Relaxed structures: TiVSe2Te2

Biaxial strain was applied to a sheet of TiVSe2Te2 in its plane. Positive strain is tensile. Only the atoms relaxed in the strained cells.

A sheet of TiVSe2Te2, spin-polarized, relaxed in PBEsol (VASP):
6
Lattice="3.5041 0 0 0 6.0493 0 0 0 16.3227" pbc="T T F"
Se 1.752 0.961 6.528
Se 0 4.061 6.507
Ti 1.752 3.014 7.934
V 0 0.019 7.992
Te 0 2.016 9.827
Te 1.752 5.053 9.792

A sheet of TiVSe2Te2, -2% biaxial strain in its plane, spin-polarized, relaxed in PBEsol (VASP):
6
Lattice="3.4339 0 0 0 5.9285 0 0 0 16.3227" pbc="T T F"
Se 1.717 0.943 6.501
Se 0 3.98 6.466
Ti 1.717 2.961 7.941
V 0 0.012 7.995
Te 1.717 4.952 9.822
Te 0 1.974 9.855

A sheet of TiVSe2Te2, -1% biaxial strain in its plane, spin-polarized, relaxed in PBEsol (VASP):
6
Lattice="3.4689 0 0 0 5.989 0 0 0 16.3227" pbc="T T F"
Se 1.734 0.952 6.515
Se 0 4.021 6.486
Ti 1.734 2.987 7.938
V 0 0.015 7.993
Te 0 1.995 9.841
Te 1.734 5.003 9.807

A sheet of TiVSe2Te2, +1% biaxial strain in its plane, spin-polarized, relaxed in PBEsol (VASP):
6
Lattice="3.539 0 0 0 6.11 0 0 0 16.3227" pbc="T T F"
Se 1.77 0.971 6.542
Se 0 4.101 6.527
Ti 1.77 3.041 7.93
V 0 0.022 7.99
Te 0 2.037 9.813
Te 1.77 5.103 9.778

A sheet of TiVSe2Te2, +2% biaxial strain in its plane, spin-polarized, relaxed in PBEsol (VASP):
6
Lattice="3.574 0 0 0 6.1705 0 0 0 16.3227" pbc="T T F"
Se 0 4.141 6.546
Se 1.787 0.979 6.558
Ti 1.787 3.069 7.925
V 0 0.025 7.989
Te 0 2.058 9.798
Te 1.787 5.154 9.764
